Hexagonal Sc6CoSe2 from first principles

This crystal was built from Sc6FeSe2 (P-62m) by replacing Fe by Co.

VASP relaxed the cell in r2SCAN, with PBE PAW potentials (Sc_sv, Co, Se), a 450 eV cutoff, Gaussian smearing of 0.1 eV. A copy was also relaxed with PBEsol (VASP), the machine-learned potential SevenNet-0 and mBEEF (VASP).

Computing times, on virtual CPUs of a shared Intel Xeon server
Method | k-points | One run
r2SCAN (VASP) | 5×5×9 | not given
r2SCAN (GPAW) | 5×5×9 | 51 min on 8 CPUs
PBEsol (VASP) | 5×5×9 | not given
mBEEF (VASP) | 5×5×9 | not given
SevenNet-0 | n/a | under 1 s on 1 CPU
PBEsol+DMFT (w2dynamics) | 10×6×6 | not given
One run is the wall time to compute the 9-atom cell from scratch, at fixed geometry with those k-points, plus any analysis of its bands, orbitals and charges, which differs between methods. DMFT's k-points and times are for primitive cells, which can have fewer atoms, and one run covers its bands and all the iterations of its loop.

The properties listed below are for a state with no moment on Co. mBEEF is a meta-GGA that was fitted to molecules, solids and adsorption together. The density of states is a broadened average over interpolated bands, and can be 20% or more from the value at the Fermi level itself.

Formation energy (eV/atom): r2SCAN gives −0.845, PBEsol gives −0.845, SevenNet-0 gives −0.845, mBEEF gives −0.777
Volume per atom (Å³): r2SCAN gives 19.55, PBEsol gives 18.80, SevenNet-0 gives 19.56, mBEEF gives 19.70
Bulk modulus (GPa): SevenNet-0 gives 84
Density of states at E_F (states/eV per atom): r2SCAN gives 1.13, PBEsol gives 1.21, mBEEF gives 1.13

It has no band gap in r2SCAN, and the states at the Fermi level are mainly Sc d. LDA in the program GPAW has no result, as it didn't converge within the allowed steps. Dynamical mean-field theory (PBEsol+DMFT in w2dynamics; U = 7.3 eV and J = 0.88 eV on Co d; a static U of 3 eV on Se p) describes the paramagnet at 600 K. Such results depend on U and J, and some true Mott insulators stay metals. The paramagnet is a Fermi liquid. It has a mass enhancement of 1.0 and no large unscreened d moment.

At 0 K, SevenNet-0 finds no imaginary vibration in a supercell of 18 atoms.

The crystal is hexagonal (P-62m). Its primitive cell in JSON:
{"lattice_angstrom": [[7.4403, 0.0, 0.0], [-3.7202, 6.4435, 0.0], [0.0, 0.0, 3.6699]], "species": ["Sc", "Sc", "Sc", "Sc", "Sc", "Sc", "Co", "Se", "Se"], "fractional": [[0.0, 0.6018, 0.0], [0.6018, 0.0, 0.0], [0.3982, 0.3982, 0.0], [0.0, 0.2426, 0.5], [0.2426, 0.0, 0.5], [0.7574, 0.7574, 0.5], [0.0, 0.0, 0.0], [0.6667, 0.3333, 0.5], [0.3333, 0.6667, 0.5]]}